Crystal record: SrAg2Cu (R3m)

SrAg2Cu was modelled from SrAg2Zn (R3m) by replacing Zn by Cu.

The DFT code relaxed the cell in r2SCAN, with the DFT code's soft PAW datasets, plane waves to 500 eV, Gaussian smearing of 0.1 eV. A copy was also relaxed with the hybrid HSE06.

Computing times, on virtual CPUs of a shared AMD EPYC server
Method | k-points | One run
r2SCAN | 10×10×10 | 62 s on 1 CPU
r2SCAN+SOC | 10×10×10 | 95 s on 4 CPUs
HSE06 | 8×8×8 | 54 s on 6 CPUs
One run is the wall time to compute the 4-atom cell from scratch, at fixed geometry with those k-points, plus any analysis of its bands, orbitals and charges, which differs between methods.

The plasma energy is the unscreened one, from the bands' slopes on the Fermi surface, which was sampled on a fine grid of its own, and not on the k-mesh. It is not the plasmon's energy, which is shifted by transitions between bands. Among metals that have been measured, Drude fits to optical data mostly come within 10% of such values for simple and noble metals. They are up to about 40% lower for transition metals and their compounds, and lower still for strongly correlated ones. The mean over directions is a root mean square, and can be far from the value in any one direction: here the values in the basal plane and along c differ by a factor of up to 1.5. The resistivity is only the part that phonons cause in a perfect, ordered crystal, by the Boltzmann equation with harmonic phonons and no thermal expansion. In tests, half of 74 compounds measured 1.1 to 2 times r2SCAN's value, or 1.2 to 2.1 times PBEsol's, in part from their defects. A quarter measured more, carbides often several times as much, and a few about a third less than was computed. The mean over directions is the inverse of the mean conductivity, and is near a polycrystal's value. HSE06 tends to make a metal's bands too wide and its moments too large, so a GGA is often nearer to measurement.

data_SrAg2Cu
_symmetry_space_group_name_H-M 'R3m'
_symmetry_Int_Tables_number 160
_cell_length_a 4.524
_cell_length_b 4.524
_cell_length_c 15.831
_cell_angle_alpha 90
_cell_angle_beta 90
_cell_angle_gamma 120
loop_
_atom_site_label
_atom_site_fract_x
_atom_site_fract_y
_atom_site_fract_z
Cu1 0 0 0.8034
Sr1 0 0 0.9993
Ag1 0 0 0.1993
Ag2 0 0 0.4778

Method | Formation energy (eV/atom) | Volume per atom (Å³) | Resistivity from phonons at 300 K (mean over directions), in μΩ cm | Drude plasma energy (mean over directions), in eV
r2SCAN | −0.100 | 23.39 | 12.2 | 5.32
HSE06 | −0.108 | 24.23 | n/a | n/a

It has no band gap in r2SCAN. It has none in HSE06 either.

At 0 K, r2SCAN finds no imaginary vibration in a supercell of 256 atoms.